Relaxed structures: AlTaSe4

Hydrostatic pressure was applied to AlTaSe4. The atoms and the lattice relaxed at each pressure.

AlTaSe4 (P-6m2), at 0.5 GPa, relaxed in PBE+D3(BJ) (GPAW):
{"group": "P-6m2", "cell": {"a": 3.46, "c": 23.81}, "sites": [["Al", "1a", 0, 0, 0], ["Al", "1d", "1/3", "2/3", 0.5], ["Se", "2g", 0, 0, 0.4335], ["Se", "2h", "1/3", "2/3", 0.0652], ["Se", "2i", "2/3", "1/3", 0.1753], ["Se", "2i", "2/3", "1/3", 0.3154], ["Ta", "2g", 0, 0, 0.2451]]}

AlTaSe4 (P-6m2), at 1 GPa, relaxed in PBE+D3(BJ) (GPAW):
{"group": "P-6m2", "cell": {"a": 3.455, "c": 23.651}, "sites": [["Al", "1a", 0, 0, 0], ["Al", "1d", "1/3", "2/3", 0.5], ["Se", "2g", 0, 0, 0.4332], ["Se", "2h", "1/3", "2/3", 0.0656], ["Se", "2i", "2/3", "1/3", 0.1752], ["Se", "2i", "2/3", "1/3", 0.3162], ["Ta", "2g", 0, 0, 0.2455]]}

AlTaSe4 (P-6m2), at 1.5 GPa, relaxed in PBE+D3(BJ) (GPAW):
{"group": "P-6m2", "cell": {"a": 3.45, "c": 23.511}, "sites": [["Al", "1a", 0, 0, 0], ["Al", "1d", "1/3", "2/3", 0.5], ["Se", "2g", 0, 0, 0.433], ["Se", "2h", "1/3", "2/3", 0.0659], ["Se", "2i", "2/3", "1/3", 0.1751], ["Se", "2i", "2/3", "1/3", 0.3169], ["Ta", "2g", 0, 0, 0.2458]]}
